Relaxed structures: Pt3ZrTeSe7

Hydrostatic pressure was applied to Pt3ZrTeSe7. The atoms and the lattice relaxed at each pressure.

Pt3ZrTeSe7 (P3m1), at 0.5 GPa, relaxed in r2SCAN+D3(BJ) (VASP):
{"group": "P3m1", "cell": {"a": 3.774, "c": 21.767}, "sites": [["Pt", "1a", 0, 0, 0.0069], ["Pt", "1a", 0, 0, 0.2367], ["Pt", "1a", 0, 0, 0.7585], ["Se", "1b", "1/3", "2/3", 0.0654], ["Se", "1b", "1/3", "2/3", 0.2954], ["Se", "1b", "1/3", "2/3", 0.5683], ["Se", "1c", "2/3", "1/3", 0.1788], ["Se", "1c", "2/3", "1/3", 0.4235], ["Se", "1c", "2/3", "1/3", 0.6974], ["Se", "1c", "2/3", "1/3", 0.9486], ["Te", "1b", "1/3", "2/3", 0.8244], ["Zr", "1a", 0, 0, 0.4961]]}

Pt3ZrTeSe7 (P3m1), at 0.5 GPa, relaxed in rev-vdW-DF2 (VASP):
{"group": "P3m1", "cell": {"a": 3.804, "c": 21.272}, "sites": [["Pt", "1a", 0, 0, 0.006], ["Pt", "1a", 0, 0, 0.2361], ["Pt", "1a", 0, 0, 0.7595], ["Se", "1b", "1/3", "2/3", 0.0665], ["Se", "1b", "1/3", "2/3", 0.2965], ["Se", "1b", "1/3", "2/3", 0.5707], ["Se", "1c", "2/3", "1/3", 0.1764], ["Se", "1c", "2/3", "1/3", 0.4216], ["Se", "1c", "2/3", "1/3", 0.6968], ["Se", "1c", "2/3", "1/3", 0.946], ["Te", "1b", "1/3", "2/3", 0.8275], ["Zr", "1a", 0, 0, 0.4963]]}

Pt3ZrTeSe7 (P3m1), at 1 GPa, relaxed in r2SCAN+D3(BJ) (VASP):
{"group": "P3m1", "cell": {"a": 3.773, "c": 21.47}, "sites": [["Pt", "1a", 0, 0, 0.0062], ["Pt", "1a", 0, 0, 0.2362], ["Pt", "1a", 0, 0, 0.7594], ["Se", "1b", "1/3", "2/3", 0.0655], ["Se", "1b", "1/3", "2/3", 0.2956], ["Se", "1b", "1/3", "2/3", 0.5695], ["Se", "1c", "2/3", "1/3", 0.1776], ["Se", "1c", "2/3", "1/3", 0.4229], ["Se", "1c", "2/3", "1/3", 0.6976], ["Se", "1c", "2/3", "1/3", 0.9472], ["Te", "1b", "1/3", "2/3", 0.826], ["Zr", "1a", 0, 0, 0.4964]]}

Pt3ZrTeSe7 (P3m1), at 1 GPa, relaxed in rev-vdW-DF2 (VASP):
{"group": "P3m1", "cell": {"a": 3.8, "c": 21.093}, "sites": [["Pt", "1a", 0, 0, 0.006], ["Pt", "1a", 0, 0, 0.2363], ["Pt", "1a", 0, 0, 0.7593], ["Se", "1b", "1/3", "2/3", 0.067], ["Se", "1b", "1/3", "2/3", 0.2972], ["Se", "1b", "1/3", "2/3", 0.5714], ["Se", "1c", "2/3", "1/3", 0.1761], ["Se", "1c", "2/3", "1/3", 0.4209], ["Se", "1c", "2/3", "1/3", 0.6961], ["Se", "1c", "2/3", "1/3", 0.9455], ["Te", "1b", "1/3", "2/3", 0.8278], ["Zr", "1a", 0, 0, 0.4963]]}

Pt3ZrTeSe7 (P3m1), at 1.5 GPa, relaxed in r2SCAN+D3(BJ) (VASP):
{"group": "P3m1", "cell": {"a": 3.77, "c": 21.245}, "sites": [["Pt", "1a", 0, 0, 0.0059], ["Pt", "1a", 0, 0, 0.2361], ["Pt", "1a", 0, 0, 0.7597], ["Se", "1b", "1/3", "2/3", 0.0658], ["Se", "1b", "1/3", "2/3", 0.296], ["Se", "1b", "1/3", "2/3", 0.5703], ["Se", "1c", "2/3", "1/3", 0.1769], ["Se", "1c", "2/3", "1/3", 0.4222], ["Se", "1c", "2/3", "1/3", 0.6973], ["Se", "1c", "2/3", "1/3", 0.9464], ["Te", "1b", "1/3", "2/3", 0.8269], ["Zr", "1a", 0, 0, 0.4964]]}

Pt3ZrTeSe7 (P3m1), at 1.5 GPa, relaxed in rev-vdW-DF2 (VASP):
{"group": "P3m1", "cell": {"a": 3.795, "c": 20.94}, "sites": [["Pt", "1a", 0, 0, 0.006], ["Pt", "1a", 0, 0, 0.2365], ["Pt", "1a", 0, 0, 0.759], ["Se", "1b", "1/3", "2/3", 0.0674], ["Se", "1b", "1/3", "2/3", 0.2978], ["Se", "1b", "1/3", "2/3", 0.572], ["Se", "1c", "2/3", "1/3", 0.1759], ["Se", "1c", "2/3", "1/3", 0.4205], ["Se", "1c", "2/3", "1/3", 0.6954], ["Se", "1c", "2/3", "1/3", 0.9451], ["Te", "1b", "1/3", "2/3", 0.828], ["Zr", "1a", 0, 0, 0.4964]]}

Pt3ZrTeSe7 (P3m1), at 2 GPa, relaxed in r2SCAN+D3(BJ) (VASP):
{"group": "P3m1", "cell": {"a": 3.767, "c": 21.06}, "sites": [["Pt", "1a", 0, 0, 0.0057], ["Pt", "1a", 0, 0, 0.236], ["Pt", "1a", 0, 0, 0.7598], ["Se", "1b", "1/3", "2/3", 0.0662], ["Se", "1b", "1/3", "2/3", 0.2965], ["Se", "1b", "1/3", "2/3", 0.571], ["Se", "1c", "2/3", "1/3", 0.1764], ["Se", "1c", "2/3", "1/3", 0.4216], ["Se", "1c", "2/3", "1/3", 0.6969], ["Se", "1c", "2/3", "1/3", 0.9458], ["Te", "1b", "1/3", "2/3", 0.8275], ["Zr", "1a", 0, 0, 0.4965]]}

Pt3ZrTeSe7 (P3m1), at 2 GPa, relaxed in rev-vdW-DF2 (VASP):
{"group": "P3m1", "cell": {"a": 3.79, "c": 20.806}, "sites": [["Pt", "1a", 0, 0, 0.0059], ["Pt", "1a", 0, 0, 0.2366], ["Pt", "1a", 0, 0, 0.7588], ["Se", "1b", "1/3", "2/3", 0.0678], ["Se", "1b", "1/3", "2/3", 0.2983], ["Se", "1b", "1/3", "2/3", 0.5726], ["Se", "1c", "2/3", "1/3", 0.1757], ["Se", "1c", "2/3", "1/3", 0.42], ["Se", "1c", "2/3", "1/3", 0.6949], ["Se", "1c", "2/3", "1/3", 0.9447], ["Te", "1b", "1/3", "2/3", 0.8282], ["Zr", "1a", 0, 0, 0.4964]]}
